Monoclinic Sb2STe2 from first principles

The starting structure is that of Sb2Te3 (C2/m), with 1/3 of the Te replaced by S in one ordered arrangement.

How was it computed?
VASP relaxed the cell in r2SCAN+D3(BJ), with PBE PAW potentials (S, Sb, Te), a 450 eV cutoff, Gaussian smearing of 0.02 eV. That geometry also served for the hybrid HSE06@PBE (GPAW). A copy was also relaxed with rev-vdW-DF2 (VASP).

Computing times, on virtual CPUs of a shared Intel Xeon server
Method | k-points | One run
r2SCAN+D3(BJ) (VASP) | 6×6×3 | not given
r2SCAN+D3(BJ) (GPAW) | 6×6×3 | 21 min on 8 CPUs
rev-vdW-DF2 (VASP) | 6×6×3 | not given
revTPSS (VASP) | 6×6×3 | not given
HSE06@PBE (GPAW) | 4×4×2 | 8.4 min on 4 CPUs
One run is the wall time to compute the 10-atom cell from scratch, at fixed geometry with those k-points, plus any analysis of its bands, orbitals and charges, which differs between methods.

A machine-learned potential finds that this structure, once disturbed, distorts and gains at least 41 meV per atom. Spin-orbit coupling is left out of the properties listed below, though the crystal holds Sb and Te. The formation energy's elemental references include the S8 molecule.

Where are the atoms?
The crystal is monoclinic (Cm). Its primitive cell in fractional coordinates:
a, b, c = 7.695, 7.695, 10.148 Å; α, β, γ = 93.97°, 93.97°, 30.85°
S 0.446 0.446 0.6812
S 0.6483 0.6483 0.9716
Sb 0.9805 0.9805 0.2142
Sb 0.0214 0.0214 0.7972
Sb 0.2213 0.2213 0.1616
Sb 0.7676 0.7676 0.815
Te 0.8123 0.8123 0.3393
Te 0.1716 0.1716 0.6397
Te 0.563 0.563 0.3784
Te 0.3679 0.3679 0.0019

What does the calculation predict?
Property | r2SCAN+D3(BJ) | HSE06@PBE | rev-vdW-DF2
Band gap (eV) | 0.35 | 0.46 | 0.13
Formation energy (eV/atom) | −0.143 | n/a | −0.143
Volume per atom (Å³) | 30.73 | n/a | 30.18
Harmonic-mean hole mass (m_e) | 0.21 | n/a | n/a

In r2SCAN+D3(BJ) the gap is indirect.

What is known of its stability?
At 0 K, the machine-learned potential SevenNet-0+D3(BJ) finds a vibration that is very soft or unstable.